Orthorhombic Co2B from first principles

Co2B was modelled from Co2B (I4/mcm) by relaxing it anew from a structure of space group Fddd.

r2SCAN: meta-GGA DFT (VASP), gave the structure
PBEsol: plane-wave DFT (VASP), relaxed for itself
SevenNet-l3i5: machine-learned potential, relaxed for itself

Computing times, on virtual CPUs of a shared Intel Xeon server
Method | k-points | One run
r2SCAN (VASP) | 9×9×9 | not given
r2SCAN (GPAW) | 9×9×9 | 39 min on 8 CPUs
PBEsol (VASP) | 9×9×9 | not given
OFR2 (VASP) | 9×9×9 | not given
SevenNet-l3i5 | n/a | under 1 s on 1 CPU
PBEsol+DMFT (w2dynamics) | 10×10×10 | not given
One run is the wall time to compute the 12-atom cell from scratch, at fixed geometry with those k-points, plus any analysis of its bands, orbitals and charges, which differs between methods. DMFT's k-points and times are for primitive cells, which can have fewer atoms, and one run covers its bands and all the iterations of its loop.

r2SCAN tends to overstate a metal's moments. The density of states is a broadened average over interpolated bands, and can be 20% or more from the value at the Fermi level itself. Bulk Co2B (Fddd) was computed with parallel spins. At its relaxed geometry under PBEsol, one antiparallel start ends about 65 meV per magnetic atom higher, and no other order was tried. That test may not hold for r2SCAN, which finds much larger moments.

The crystal is orthorhombic (Fddd). Its primitive cell in fractional coordinates:
a, b, c = 4.073, 4.141, 7.314 Å; α, β, γ = 82.13°, 106.17°, 119.46°
B 0.3745 0.5 0.7489
B 0.3755 0 0.7511
B 0.1255 0.5 0.2511
B 0.6245 0 0.2489
Co 0.0825 0.165 0.5
Co 0.6675 0.335 0
Co 0.4175 0.835 0.5
Co 0.3325 0.665 0
Co 0.8334 0.5 0.6668
Co 0.9166 0 0.8332
Co 0.6666 0.5 0.3332
Co 0.0834 0 0.1668

Formation energy (eV/atom): r2SCAN gives −0.208, PBEsol gives −0.306, SevenNet-l3i5 gives −0.276
Spin moment per atom (μB): r2SCAN gives 0.90, PBEsol gives 0.64
Volume per atom (Å³): r2SCAN gives 8.60, PBEsol gives 8.39, SevenNet-l3i5 gives 8.73
Density of states within 0.4 eV of E_F (states/eV per atom): r2SCAN gives 0.73, PBEsol gives 1.01

It has no band gap in r2SCAN, and the states at the Fermi level are mainly Co d. Dynamical mean-field theory (PBEsol+DMFT in w2dynamics; U = 7.3 eV and J = 0.88 eV on Co d) describes the paramagnet at 600 K. Such results depend on U and J. The paramagnet is a Fermi liquid. It has a mass enhancement of 1.8 and no large unscreened d moment.

A sample of this composition has been made, with a cell that fits I4/mcm (quoted by Edström et al., 2015).

At 0 K, SevenNet-l3i5 finds it unstable, with imaginary vibration at the zone centre (down to 46i cm⁻¹).